Relaxed structures: RbAu3Si

In RbAu3Si, a fraction x of the Si atoms was replaced by Sn. Every composition used one cell of 10 atoms with 2 of these sites, and the atoms and the lattice relaxed.

RbAu3Si (R3m), relaxed in r2SCAN (VASP):
{"group": "R3m", "cell": {"a": 6.811, "c": 8.753}, "sites": [["Au", "9b", 0.0497, 0.5249, 0.0225], ["Rb", "3a", 0, 0, 0], ["Si", "3a", 0, 0, 0.5864]]}

RbAu3Si (R3m), relaxed in TM (VASP):
{"group": "R3m", "cell": {"a": 6.813, "c": 8.448}, "sites": [["Au", "9b", 0.0506, 0.5253, 0.0225], ["Rb", "3a", 0, 0, 0.9994], ["Si", "3a", 0, 0, 0.587]]}

Rb2Au6SnSi (R3m), relaxed in PBEsol (VASP):
{"group": "R3m", "cell": {"a": 6.924, "c": 17.929}, "sites": [["Au", "9b", 0.0581, 0.5291, 0.503], ["Au", "9b", 0.0613, 0.5306, 0.9765], ["Rb", "3a", 0, 0, 0.0107], ["Rb", "3a", 0, 0, 0.4872], ["Si", "3a", 0, 0, 0.2015], ["Sn", "3a", 0, 0, 0.7083]]}

Rb2Au6SnSi (R3m), relaxed in TM (VASP):
{"group": "R3m", "cell": {"a": 6.952, "c": 17.707}, "sites": [["Au", "9b", 0.1957, 0.3913, 0.8295], ["Au", "9b", 0.1965, 0.3931, 0.3578], ["Rb", "3a", 0, 0, 0.5126], ["Rb", "3a", 0, 0, 0.9892], ["Si", "3a", 0, 0, 0.7992], ["Sn", "3a", 0, 0, 0.2912]]}

RbAu3Sn (R3m), relaxed in r2SCAN (VASP):
{"group": "R3m", "cell": {"a": 7.148, "c": 9.589}, "sites": [["Au", "9b", 0.0696, 0.5348, 0.0192], ["Rb", "3a", 0, 0, 0.0019], ["Sn", "3a", 0, 0, 0.5943]]}

RbAu3Sn (R3m), relaxed in PBEsol (VASP):
{"group": "R3m", "cell": {"a": 7.115, "c": 9.378}, "sites": [["Au", "9b", 0.0717, 0.5358, 0.0185], ["Rb", "3a", 0, 0, 0.0017], ["Sn", "3a", 0, 0, 0.5968]]}

RbAu3Sn (R3m), relaxed in TM (VASP):
{"group": "R3m", "cell": {"a": 7.164, "c": 9.138}, "sites": [["Au", "9b", 0.0714, 0.5357, 0.0179], ["Rb", "3a", 0, 0, 0.0009], ["Sn", "3a", 0, 0, 0.5993]]}
